Relaxed structures from a DFT study of As on Al's site in AlF3 (R-3c)

They can include metastable forms and reference structures, such as a clean host or a free molecule. Learned potentials proposed many of the starting structures, and made any amorphous part.

A periodic cell (15 Al, 1 As and 48 F atoms, charge -1, net moment 1 μB), relaxed in DD-RSH-CAM:
64
Lattice="-4.884 -8.4593 0 -9.768 0 0 -4.884 -2.8198 -8.323" pbc="T T T"
F -11.039 -8.066 -7.379
F -6.954 -5.599 -7.362
F -11.196 -3.304 -7.365
F -14.401 -9.907 -7.268
F -16.015 -7.983 -7.274
F -13.528 -7.578 -7.279
F -8.686 -7.225 -7.194
F -11.855 -5.721 -7.218
F -8.811 -3.854 -7.228
F -6.523 -3.151 -7.199
F -13.615 -4.065 -7.122
F -8.786 -9.53 -7.031
Al -14.66 -8.475 -6.258
Al -9.674 -8.39 -6.206
Al -12.183 -4.257 -6.21
Al -7.371 -4.275 -6.234
F -10.85 -9.448 -5.293
F -5.92 -4.692 -5.263
F -12.555 -2.773 -5.294
F -15.78 -9.359 -5.235
F -13.32 -8.983 -5.212
F -14.873 -7.046 -5.239
F -10.186 -7.019 -5.204
F -8.37 -5.305 -5.213
F -10.771 -4.618 -5.214
F -13.177 -5.212 -5.058
F -7.676 -2.908 -5.091
F -8.455 -8.724 -4.899
Al -14.651 -5.653 -4.174
Al -9.768 -5.654 -4.174
Al -12.208 -1.423 -4.174
Al -7.323 -1.423 -4.176
F -11.078 -2.582 -3.445
F -11.858 -8.399 -3.257
F -6.356 -6.096 -3.289
F -6.977 -8.534 -3.051
F -8.763 -6.69 -3.133
F -13.615 -6.614 -3.087
F -11.164 -6.004 -3.134
F -9.347 -4.29 -3.144
F -4.659 -4.26 -3.11
F -6.21 -2.323 -3.138
F -8.678 -1.861 -3.06
F -3.752 -1.947 -3.111
Al -7.352 -7.05 -2.137
Al -12.166 -7.033 -2.113
Al -9.851 -2.915 -2.144
Al -4.873 -2.831 -2.09
F -10.72 -1.76 -1.323
F -13.024 -8.151 -1.151
F -5.921 -7.243 -1.222
F -10.848 -4.069 -1.153
F -10.728 -7.456 -1.118
F -7.678 -5.587 -1.129
F -6.003 -3.73 -1.069
F -3.516 -3.319 -1.075
F -5.134 -1.4 -1.079
F -8.34 -8.004 -0.982
F -12.576 -5.702 -0.989
F -8.488 -3.243 -0.971
Al -12.208 -4.242 -0.013
Al -7.323 -4.244 -0.013
Al -4.884 -0.014 -0.012
As -0.001 -0.001 0.001

A periodic cell (15 Al, 1 As and 48 F atoms, charge -4), relaxed in DD-RSH-CAM:
64
Lattice="-4.884 -8.4593 0 -9.768 0 0 -4.884 -2.8198 -8.323" pbc="T T T"
Al -12.29 -7.003 -8.29
Al -9.822 -2.859 -8.288
F -16.015 -7.997 -7.285
F -11.198 -7.888 -7.272
F -8.766 -7.621 -7.29
F -7.186 -5.755 -7.281
F -11.2 -3.265 -7.265
F -14.41 -9.907 -7.24
F -13.622 -7.526 -7.214
F -11.927 -5.638 -7.229
F -8.865 -3.869 -7.186
F -6.494 -3.316 -7.225
F -13.707 -4.003 -7.034
F -18.078 -9.901 -6.897
Al -9.771 -9.073 -6.829
Al -14.713 -8.495 -6.231
Al -7.367 -4.303 -6.248
Al -12.314 -4.218 -6.2
F -10.884 -9.623 -5.515
F -15.842 -9.387 -5.229
F -13.359 -9.024 -5.235
F -14.939 -7.118 -5.164
F -5.971 -4.804 -5.227
F -10.867 -4.606 -5.163
F -10.173 -6.962 -5.122
F -8.408 -5.22 -5.134
F -7.676 -2.927 -5.105
F -13.229 -5.304 -5.043
F -12.578 -2.89 -5.041
F -8.609 -8.904 -4.844
Al -12.166 -9.893 -4.26
Al -14.665 -5.697 -4.115
Al -9.824 -5.681 -4.127
Al -2.53 -1.399 -4.129
F -11.761 -8.381 -3.501
F -11.076 -2.407 -3.298
F -6.349 -6.124 -3.225
F -4.679 -4.202 -3.19
F -6.131 -2.268 -3.229
F -13.562 -6.686 -3.122
F -9.488 -4.244 -3.078
F -8.602 -1.91 -3.121
F -7.04 -8.5 -3.043
F -8.727 -6.618 -3.021
F -11.184 -6.049 -3.039
F -3.707 -1.965 -2.915
Al -12.169 -7.232 -2.09
Al -4.936 -2.856 -2.06
Al -9.841 -2.779 -2.072
Al -7.332 -7.07 -1.964
F -12.608 -8.636 -1.334
F -5.053 -5.526 -1.197
F -10.369 -1.507 -1.183
F -10.641 -7.435 -1.094
F -7.795 -5.526 -1.055
F -11.01 -3.872 -1.12
F -6.247 -3.522 -1.133
F -12.422 -5.838 -0.975
F -3.664 -3.412 -0.989
F -5.17 -1.421 -1.028
F -8.398 -8.087 -0.931
F -8.597 -3.256 -0.911
As -5.34 -7.278 -0.658
Al -2.538 -4.363 -0.012

A periodic cell (16 Al and 48 F atoms), relaxed in DD-RSH-CAM:
64
Lattice="-4.884 -8.4593 0 -9.768 0 0 -4.884 -2.8198 -8.323" pbc="T T T"
Al -9.762 -11.27 -8.32
Al -12.202 -7.041 -8.319
F -14.372 -9.859 -7.283
F -9.48 -9.861 -7.278
F -15.972 -7.962 -7.305
F -11.089 -7.975 -7.309
F -13.529 -7.525 -7.253
F -8.647 -7.516 -7.254
F -11.922 -5.632 -7.28
F -7.042 -5.623 -7.291
F -13.562 -3.755 -7.28
F -8.676 -3.75 -7.279
F -11.119 -3.276 -7.277
F -6.237 -3.27 -7.277
Al -14.646 -8.449 -6.24
Al -9.76 -8.45 -6.242
Al -12.204 -4.22 -6.242
Al -7.317 -4.22 -6.243
F -15.756 -9.382 -5.225
F -10.876 -9.379 -5.231
F -13.319 -8.938 -5.175
F -8.433 -8.929 -5.178
F -14.919 -7.039 -5.197
F -10.043 -7.039 -5.207
F -13.284 -5.165 -5.199
F -8.401 -5.166 -5.205
F -10.844 -4.684 -5.2
F -5.961 -4.69 -5.201
F -12.479 -2.812 -5.2
F -7.598 -2.82 -5.194
Al -17.087 -9.859 -4.161
Al -12.204 -9.864 -4.162
Al -14.644 -5.63 -4.158
Al -9.76 -5.63 -4.162
F -11.932 -8.449 -3.123
F -7.043 -8.447 -3.123
F -13.56 -6.571 -3.115
F -8.678 -6.576 -3.123
F -11.12 -6.095 -3.119
F -6.238 -6.094 -3.118
F -9.482 -4.222 -3.119
F -4.601 -4.219 -3.122
F -11.093 -2.33 -3.142
F -6.21 -2.329 -3.142
F -8.651 -1.883 -3.093
F -3.771 -1.877 -3.099
Al -12.2 -7.044 -2.078
Al -7.318 -7.04 -2.08
Al -9.762 -2.808 -2.077
Al -4.876 -2.811 -2.079
F -10.871 -3.743 -1.066
F -5.987 -3.746 -1.064
F -13.288 -7.989 -1.043
F -8.405 -7.98 -1.042
F -10.845 -7.509 -1.041
F -5.961 -7.504 -1.036
F -12.479 -5.635 -1.034
F -7.595 -5.634 -1.038
F -8.432 -3.293 -1.013
F -3.542 -3.291 -1.02
F -10.042 -1.399 -1.037
F -5.151 -1.401 -1.038
Al -9.762 -8.451 0.001
Al -12.203 -4.22 0

A periodic cell (15 Al, 1 As and 48 F atoms, charge -2), relaxed in HSE06:
64
Lattice="-4.884 -8.4593 0 -9.768 0 0 -4.884 -2.8198 -8.323" pbc="T T T"
As -9.47 -10.538 -7.826
F -17.531 -10.011 -7.443
F -14.317 -9.897 -7.267
F -11.32 -8.081 -7.275
F -16.074 -8.044 -7.274
F -8.793 -7.483 -7.34
F -13.708 -7.405 -7.287
F -11.898 -5.674 -7.256
F -6.99 -5.669 -7.319
F -8.788 -3.915 -7.288
F -11.123 -3.351 -7.294
F -6.477 -3.066 -7.172
F -13.729 -3.889 -6.969
Al -9.844 -8.583 -6.275
Al -14.695 -8.475 -6.252
Al -7.33 -4.232 -6.27
Al -12.227 -4.254 -6.201
F -13.274 -8.871 -5.253
F -10.854 -9.631 -5.202
F -15.715 -9.487 -5.193
F -15.056 -7.073 -5.201
F -10.173 -7.085 -5.25
F -8.347 -5.331 -5.222
F -10.77 -4.618 -5.216
F -5.888 -4.624 -5.247
F -8.41 -8.83 -5.137
F -13.177 -5.343 -5.079
F -7.819 -2.909 -5.1
F -12.576 -2.848 -5.132
Al -9.77 -5.665 -4.177
Al -4.91 -5.674 -4.155
Al -7.384 -1.437 -4.16
Al -2.465 -1.405 -4.135
F -11.695 -8.377 -3.407
F -6.45 -5.957 -3.287
F -11.212 -5.989 -3.163
F -11.222 -2.532 -3.2
F -6.947 -8.458 -3.09
F -13.69 -6.739 -3.101
F -8.802 -6.748 -3.135
F -4.565 -4.256 -3.108
F -9.384 -4.236 -3.129
F -6.361 -2.458 -3.076
F -8.802 -1.752 -3.146
F -3.894 -1.805 -3.114
Al -12.164 -7.149 -2.144
Al -7.354 -6.994 -2.081
Al -4.929 -2.839 -2.078
Al -9.846 -2.774 -2.048
F -12.796 -8.487 -1.361
F -10.649 -7.363 -1.119
F -5.952 -6.887 -1.146
F -12.63 -5.698 -1.118
F -7.939 -5.546 -1.112
F -10.828 -3.998 -1.094
F -3.508 -3.237 -1.069
F -10.422 -1.526 -1.1
F -5.258 -1.407 -1.078
F -8.295 -8.084 -0.993
F -5.967 -3.861 -1.026
F -8.397 -3.127 -1.03
Al -12.24 -4.285 -0.039
Al -7.42 -4.223 -0.019
Al -4.885 -0.013 -0.018

A periodic cell (15 Al, 1 As and 48 F atoms, charge -3, net moment 1 μB), relaxed in HSE06:
64
Lattice="-4.884 -8.4593 0 -9.768 0 0 -4.884 -2.8198 -8.323" pbc="T T T"
As -9.262 -10.463 -7.484
F -6.992 -5.55 -7.364
F -11.23 -3.403 -7.363
F -14.381 -9.884 -7.278
F -17.295 -9.798 -7.338
F -11.305 -8.148 -7.306
F -16.01 -7.858 -7.262
F -13.64 -7.429 -7.281
F -8.769 -7.312 -7.297
F -8.87 -3.89 -7.251
F -11.621 -5.801 -7.241
F -6.599 -2.948 -7.166
F -13.698 -4.665 -7.13
Al -9.82 -8.501 -6.289
Al -14.692 -8.449 -6.261
Al -12.285 -4.387 -6.273
Al -7.34 -4.162 -6.278
F -13.29 -8.866 -5.251
F -15.715 -9.469 -5.208
F -10.873 -9.541 -5.168
F -15.024 -7.058 -5.185
F -10.196 -7.049 -5.232
F -8.345 -5.297 -5.221
F -10.782 -4.595 -5.222
F -5.89 -4.596 -5.244
F -12.612 -2.904 -5.213
F -8.396 -8.746 -5.091
F -7.838 -2.886 -5.058
F -13.105 -5.378 -4.951
Al -12.269 -9.861 -4.153
Al -4.911 -5.656 -4.152
Al -9.78 -5.633 -4.174
Al -2.485 -1.438 -4.203
F -11.754 -8.355 -3.344
F -6.439 -5.965 -3.275
F -11.222 -2.541 -3.25
F -3.914 -1.824 -3.168
F -6.987 -8.506 -3.115
F -13.724 -6.706 -3.051
F -8.793 -6.716 -3.133
F -11.208 -5.976 -3.132
F -9.381 -4.213 -3.128
F -4.565 -4.234 -3.122
F -6.37 -2.443 -3.081
F -8.798 -1.722 -3.131
Al -12.226 -7.098 -2.093
Al -7.339 -7.057 -2.075
Al -4.932 -2.83 -2.098
Al -9.837 -2.747 -2.047
F -12.906 -8.4 -1.303
F -5.945 -7.142 -1.185
F -10.699 -7.363 -1.116
F -12.621 -5.612 -1.099
F -7.875 -5.583 -1.105
F -10.825 -3.951 -1.107
F -5.936 -3.901 -1.078
F -8.356 -3.164 -1.06
F -3.497 -3.175 -1.098
F -10.432 -1.494 -1.139
F -5.288 -1.411 -1.1
F -8.378 -8.105 -1.013
Al -7.368 -4.239 -0.022
Al -2.472 -4.2 -0.031
Al -4.953 -0.017 -0.011

A periodic cell (15 Al, 1 As and 48 F atoms, charge -2), relaxed in DD-RSH-CAM:
64
Lattice="-4.884 -8.4593 0 -9.768 0 0 -4.884 -2.8198 -8.323" pbc="T T T"
As -9.383 -10.533 -7.772
F -17.468 -10.029 -7.429
F -14.463 -9.901 -7.27
F -16.035 -7.959 -7.273
F -11.217 -7.987 -7.303
F -8.738 -7.571 -7.321
F -13.637 -7.545 -7.292
F -7.123 -5.661 -7.339
F -8.761 -3.798 -7.258
F -11.121 -3.429 -7.327
F -12.049 -5.665 -7.244
F -6.41 -3.144 -7.134
F -13.708 -3.751 -6.882
Al -14.709 -8.484 -6.254
Al -7.338 -4.233 -6.266
Al -9.833 -8.567 -6.249
Al -12.224 -4.241 -6.19
F -13.349 -8.997 -5.262
F -5.936 -4.731 -5.268
F -10.925 -9.528 -5.239
F -15.783 -9.365 -5.178
F -14.913 -7.07 -5.218
F -10.091 -7.087 -5.237
F -8.396 -5.255 -5.219
F -10.812 -4.71 -5.239
F -8.472 -8.921 -5.102
F -13.22 -5.236 -5.06
F -7.708 -2.922 -5.076
F -12.428 -2.843 -5.122
Al -9.772 -5.659 -4.18
Al -4.917 -5.673 -4.161
Al -7.385 -1.436 -4.168
Al -2.463 -1.406 -4.125
F -11.801 -8.354 -3.454
F -6.412 -6.061 -3.316
F -11.174 -6.047 -3.177
F -11.158 -2.433 -3.199
F -7.076 -8.472 -3.074
F -8.774 -6.662 -3.134
F -13.642 -6.634 -3.102
F -4.701 -4.255 -3.11
F -9.474 -4.237 -3.139
F -6.289 -2.333 -3.084
F -3.829 -1.921 -3.106
F -8.729 -1.844 -3.127
Al -12.162 -7.14 -2.167
Al -7.368 -6.993 -2.089
Al -9.839 -2.786 -2.056
Al -4.934 -2.84 -2.079
F -12.842 -8.441 -1.414
F -10.682 -7.452 -1.156
F -5.994 -6.989 -1.172
F -12.535 -5.721 -1.099
F -7.845 -5.524 -1.134
F -10.899 -3.919 -1.107
F -3.582 -3.359 -1.067
F -10.333 -1.533 -1.111
F -5.135 -1.416 -1.067
F -8.355 -7.993 -0.979
F -6.032 -3.75 -1.024
F -8.462 -3.221 -1.016
Al -12.246 -4.297 -0.039
Al -7.419 -4.225 -0.018
Al -4.901 -0.009 -0.02

A periodic cell (15 Al, 1 As and 48 F atoms, charge -3, net moment 1 μB), relaxed in DD-RSH-CAM:
64
Lattice="-4.884 -8.4593 0 -9.768 0 0 -4.884 -2.8198 -8.323" pbc="T T T"
As -9.205 -10.449 -7.458
F -7.111 -5.551 -7.379
F -11.223 -3.439 -7.381
F -14.504 -9.872 -7.287
F -17.276 -9.777 -7.325
F -11.21 -8.075 -7.338
F -15.973 -7.799 -7.267
F -13.579 -7.538 -7.279
F -8.714 -7.381 -7.273
F -11.687 -5.816 -7.213
F -8.854 -3.782 -7.216
F -13.678 -4.668 -7.1
F -6.549 -3.024 -7.135
Al -14.704 -8.451 -6.266
Al -9.812 -8.487 -6.273
Al -12.278 -4.379 -6.264
Al -7.352 -4.176 -6.269
F -13.363 -8.99 -5.262
F -5.944 -4.704 -5.261
F -15.783 -9.351 -5.2
F -10.938 -9.437 -5.204
F -14.886 -7.057 -5.199
F -10.122 -7.043 -5.228
F -8.395 -5.233 -5.216
F -10.814 -4.663 -5.224
F -12.506 -2.881 -5.23
F -8.46 -8.822 -5.056
F -7.722 -2.902 -5.032
F -13.147 -5.261 -4.921
Al -12.269 -9.859 -4.163
Al -4.916 -5.653 -4.156
Al -9.782 -5.632 -4.174
Al -2.482 -1.437 -4.198
F -11.865 -8.338 -3.382
F -6.398 -6.074 -3.298
F -11.159 -2.461 -3.273
F -3.841 -1.936 -3.156
F -7.104 -8.519 -3.097
F -8.763 -6.64 -3.129
F -11.175 -6.038 -3.149
F -9.46 -4.223 -3.13
F -4.714 -4.232 -3.12
F -6.293 -2.305 -3.083
F -8.725 -1.819 -3.115
F -13.68 -6.6 -3.05
Al -12.225 -7.087 -2.118
Al -7.347 -7.058 -2.08
Al -9.831 -2.766 -2.061
Al -4.931 -2.824 -2.095
F -12.978 -8.322 -1.346
F -5.978 -7.233 -1.208
F -10.36 -1.503 -1.173
F -10.742 -7.458 -1.149
F -12.525 -5.633 -1.086
F -7.763 -5.57 -1.119
F -10.892 -3.879 -1.122
F -6.002 -3.782 -1.076
F -3.562 -3.297 -1.094
F -5.16 -1.412 -1.079
F -8.423 -8.003 -0.988
F -8.428 -3.25 -1.029
Al -7.363 -4.238 -0.015
Al -2.473 -4.218 -0.028
Al -4.964 -0.006 -0.007

A periodic cell (15 Al, 1 As and 48 F atoms, charge -1, atomic moments summing to 0.7 μB), relaxed in r2SCAN:
64
Lattice="-4.884 -8.4593 0 -9.768 0 0 -4.884 -2.8198 -8.323" pbc="T T T"
As -19.53 -11.276 -8.317
F -11.107 -8.149 -7.353
F -14.257 -9.905 -7.27
F -16.071 -8.093 -7.282
F -13.594 -7.449 -7.272
F -11.738 -5.702 -7.253
F -6.862 -5.62 -7.325
F -8.847 -3.953 -7.257
F -11.23 -3.195 -7.33
F -8.742 -7.166 -7.218
F -13.657 -4.191 -7.166
F -6.588 -3.064 -7.221
F -8.729 -9.537 -7.076
Al -14.656 -8.473 -6.261
Al -9.675 -8.4 -6.223
Al -12.184 -4.264 -6.22
Al -7.372 -4.271 -6.235
F -10.775 -9.545 -5.274
F -5.868 -4.575 -5.25
F -12.671 -2.798 -5.273
F -15.709 -9.484 -5.239
F -13.246 -8.858 -5.213
F -15.02 -7.044 -5.237
F -10.263 -7.029 -5.206
F -8.319 -5.38 -5.204
F -10.721 -4.552 -5.23
F -13.127 -5.32 -5.08
F -7.795 -2.895 -5.109
F -8.383 -8.644 -4.943
Al -14.65 -5.652 -4.175
Al -9.768 -5.655 -4.174
Al -12.209 -1.423 -4.175
Al -7.323 -1.423 -4.175
F -11.15 -2.659 -3.403
F -6.404 -5.988 -3.268
F -11.741 -8.412 -3.237
F -6.862 -8.509 -3.073
F -8.812 -6.756 -3.117
F -13.666 -6.731 -3.1
F -11.215 -5.928 -3.143
F -9.269 -4.281 -3.143
F -4.512 -4.261 -3.113
F -6.285 -2.449 -3.137
F -8.755 -1.762 -3.077
F -3.823 -1.821 -3.108
Al -12.166 -7.035 -2.111
Al -7.349 -7.043 -2.127
Al -9.852 -2.909 -2.13
Al -4.877 -2.833 -2.088
F -10.79 -1.765 -1.275
F -5.877 -7.119 -1.178
F -12.954 -8.239 -1.127
F -10.69 -7.354 -1.09
F -7.794 -5.606 -1.095
F -10.793 -4.131 -1.13
F -5.936 -3.858 -1.077
F -3.461 -3.209 -1.067
F -5.276 -1.4 -1.08
F -8.303 -8.114 -1.018
F -12.672 -5.68 -1.027
F -8.423 -3.157 -0.996
Al -12.21 -4.243 -0.012
Al -7.323 -4.243 -0.013
Al -4.884 -0.013 -0.013

A periodic cell (15 Al, 1 As and 48 F atoms, charge -3, atomic moments summing to 0.5 μB), relaxed in r2SCAN:
64
Lattice="-4.884 -8.4593 0 -9.768 0 0 -4.884 -2.8198 -8.323" pbc="T T T"
As -9.245 -10.479 -7.514
F -6.989 -5.552 -7.368
F -11.235 -3.392 -7.354
F -14.364 -9.884 -7.275
F -17.275 -9.797 -7.332
F -11.305 -8.15 -7.297
F -16.016 -7.87 -7.261
F -13.642 -7.425 -7.281
F -8.779 -7.304 -7.295
F -8.875 -3.9 -7.254
F -11.609 -5.802 -7.235
F -6.603 -2.925 -7.181
F -13.712 -4.714 -7.124
Al -9.812 -8.503 -6.29
Al -14.696 -8.45 -6.262
Al -12.286 -4.383 -6.27
Al -7.339 -4.161 -6.283
F -13.282 -8.854 -5.254
F -15.707 -9.478 -5.206
F -10.865 -9.539 -5.162
F -15.029 -7.057 -5.184
F -10.206 -7.052 -5.231
F -8.341 -5.305 -5.227
F -10.778 -4.59 -5.219
F -5.884 -4.579 -5.245
F -12.627 -2.906 -5.208
F -8.394 -8.736 -5.089
F -7.84 -2.884 -5.062
F -13.094 -5.387 -4.945
Al -12.272 -9.858 -4.15
Al -4.911 -5.653 -4.151
Al -9.779 -5.635 -4.174
Al -2.483 -1.437 -4.207
F -11.747 -8.347 -3.347
F -6.447 -5.951 -3.275
F -11.23 -2.554 -3.252
F -3.913 -1.81 -3.161
F -6.973 -8.502 -3.118
F -13.727 -6.716 -3.05
F -8.797 -6.727 -3.135
F -11.215 -5.973 -3.13
F -9.369 -4.212 -3.132
F -4.553 -4.23 -3.122
F -6.377 -2.446 -3.079
F -8.814 -1.714 -3.139
Al -12.228 -7.101 -2.083
Al -7.341 -7.054 -2.077
Al -4.932 -2.827 -2.095
Al -9.838 -2.749 -2.05
F -12.901 -8.429 -1.298
F -5.932 -7.118 -1.182
F -10.69 -7.349 -1.115
F -12.641 -5.612 -1.104
F -7.888 -5.581 -1.108
F -10.826 -3.965 -1.118
F -5.928 -3.908 -1.071
F -8.351 -3.153 -1.065
F -3.494 -3.17 -1.093
F -10.462 -1.495 -1.138
F -5.297 -1.408 -1.096
F -8.376 -8.113 -1.018
Al -7.369 -4.237 -0.023
Al -2.473 -4.21 -0.029
Al -4.958 -0.012 -0.008
